Relaxed structures: VPt3

In VPt3, one V atom in 9 was replaced by Cr, Fe or Hf. All runs used one cell of 36 atoms, in which the atoms and the lattice relaxed.

Cr substituting for V in VPt3 (I4/mmm), 1 in 9, spin-polarized, relaxed in r2SCAN:
{"group": "I4/mmm", "cell": {"a": 11.598, "c": 7.886}, "sites": [["Cr", "2a", 0, 0, 0], ["Pt", "2b", 0, 0, 0.5], ["Pt", "4d", 0, 0.5, 0.25], ["Pt", "8h", 0.1685, 0.1685, 0], ["Pt", "8j", 0, 0.3332, 0.5], ["Pt", "16k", 0.1665, 0.3335, 0.25], ["Pt", "16n", 0, 0.1667, 0.2515], ["V", "8h", 0.168, 0.168, 0.5], ["V", "8i", 0, 0.3327, 0]]}

Cr substituting for V in VPt3 (I4/mmm), 1 in 9, spin-polarized, relaxed in PBEsol:
{"group": "I4/mmm", "cell": {"a": 11.53, "c": 7.8}, "sites": [["Cr", "2a", 0, 0, 0], ["Pt", "2b", 0, 0, 0.5], ["Pt", "4d", 0, 0.5, 0.25], ["Pt", "8h", 0.1684, 0.1684, 0], ["Pt", "8j", 0, 0.3331, 0.5], ["Pt", "16k", 0.1664, 0.3336, 0.25], ["Pt", "16n", 0, 0.1665, 0.2508], ["V", "8h", 0.1676, 0.1676, 0.5], ["V", "8i", 0, 0.3326, 0]]}

Fe substituting for V in VPt3 (I4/mmm), 1 in 9, spin-polarized, relaxed in r2SCAN:
{"group": "I4/mmm", "cell": {"a": 11.598, "c": 7.881}, "sites": [["Fe", "2a", 0, 0, 0], ["Pt", "2b", 0, 0, 0.5], ["Pt", "4d", 0, 0.5, 0.25], ["Pt", "8h", 0.1675, 0.1675, 0], ["Pt", "8j", 0, 0.3333, 0.5], ["Pt", "16k", 0.1667, 0.3333, 0.25], ["Pt", "16n", 0, 0.167, 0.2517], ["V", "8h", 0.1678, 0.1678, 0.5], ["V", "8i", 0, 0.3325, 0]]}

Fe substituting for V in VPt3 (I4/mmm), 1 in 9, spin-polarized, relaxed in PBEsol:
{"group": "I4/mmm", "cell": {"a": 11.533, "c": 7.793}, "sites": [["Fe", "2a", 0, 0, 0], ["Pt", "2b", 0, 0, 0.5], ["Pt", "4d", 0, 0.5, 0.25], ["Pt", "8h", 0.1675, 0.1675, 0], ["Pt", "8j", 0, 0.3335, 0.5], ["Pt", "16k", 0.1666, 0.3334, 0.25], ["Pt", "16n", 0, 0.167, 0.2521], ["V", "8h", 0.1677, 0.1677, 0.5], ["V", "8i", 0, 0.3321, 0]]}

Hf substituting for V in VPt3 (I4/mmm), 1 in 9, spin-polarized, relaxed in r2SCAN:
{"group": "I4/mmm", "cell": {"a": 11.63, "c": 7.934}, "sites": [["Hf", "2a", 0, 0, 0], ["Pt", "2b", 0, 0, 0.5], ["Pt", "4d", 0, 0.5, 0.25], ["Pt", "8h", 0.1688, 0.1688, 0], ["Pt", "8j", 0, 0.3364, 0.5], ["Pt", "16k", 0.1665, 0.3335, 0.25], ["Pt", "16n", 0, 0.1688, 0.2535], ["V", "8h", 0.1658, 0.1658, 0.5], ["V", "8i", 0, 0.333, 0]]}

Hf substituting for V in VPt3 (I4/mmm), 1 in 9, spin-polarized, relaxed in PBEsol:
{"group": "I4/mmm", "cell": {"a": 11.569, "c": 7.843}, "sites": [["Hf", "2a", 0, 0, 0], ["Pt", "2b", 0, 0, 0.5], ["Pt", "4d", 0, 0.5, 0.25], ["Pt", "8h", 0.1693, 0.1693, 0], ["Pt", "8j", 0, 0.3369, 0.5], ["Pt", "16k", 0.1665, 0.3335, 0.25], ["Pt", "16n", 0, 0.169, 0.2549], ["V", "8h", 0.1663, 0.1663, 0.5], ["V", "8i", 0, 0.3324, 0]]}
